Relaxed structures: TiPd3

Superlattices of TiPd3 and HfPd3 were built with (001) interfaces. Each has n planes of Ti and then n of Hf, and n was varied. Each stands free: its atoms and lattice relaxed, so the two kinds of layer share one in-plane lattice. The two pure crystals are given unstrained, in the same structure.

TiPd3 (Pm-3m), relaxed in r2SCAN:
{"group": "Pm-3m", "cell": {"a": 3.893}, "sites": [["Pd", "3c", 0, 0.5, 0.5], ["Ti", "1a", 0, 0, 0]]}

HfTiPd6 (P4/mmm), 1 + 1 superlattice, relaxed in PBEsol:
{"group": "P4/mmm", "cell": {"a": 3.915, "c": 7.815}, "sites": [["Hf", "1a", 0, 0, 0], ["Pd", "1c", 0.5, 0.5, 0], ["Pd", "1d", 0.5, 0.5, 0.5], ["Pd", "4i", 0, 0.5, 0.2558], ["Ti", "1b", 0, 0, 0.5]]}

HfTiPd6 (P4/mmm), 2 + 2 superlattice, relaxed in r2SCAN:
{"group": "P4/mmm", "cell": {"a": 3.941, "c": 15.73}, "sites": [["Hf", "2g", 0, 0, 0.1285], ["Pd", "2e", 0, 0.5, 0.5], ["Pd", "2f", 0, 0.5, 0], ["Pd", "2h", 0.5, 0.5, 0.1274], ["Pd", "2h", 0.5, 0.5, 0.3775], ["Pd", "4i", 0, 0.5, 0.2551], ["Ti", "2g", 0, 0, 0.3787]]}

HfTiPd6 (P4/mmm), 2 + 2 superlattice, relaxed in PBEsol:
{"group": "P4/mmm", "cell": {"a": 3.915, "c": 15.627}, "sites": [["Hf", "2g", 0, 0, 0.1284], ["Pd", "2e", 0, 0.5, 0.5], ["Pd", "2f", 0, 0.5, 0], ["Pd", "2h", 0.5, 0.5, 0.1275], ["Pd", "2h", 0.5, 0.5, 0.3776], ["Pd", "4i", 0, 0.5, 0.2553], ["Ti", "2g", 0, 0, 0.3786]]}

HfPd3 (Pm-3m), relaxed in r2SCAN:
{"group": "Pm-3m", "cell": {"a": 3.981}, "sites": [["Hf", "1a", 0, 0, 0], ["Pd", "3c", 0, 0.5, 0.5]]}

HfPd3 (Pm-3m), relaxed in PBEsol:
{"group": "Pm-3m", "cell": {"a": 3.956}, "sites": [["Hf", "1a", 0, 0, 0], ["Pd", "3c", 0, 0.5, 0.5]]}
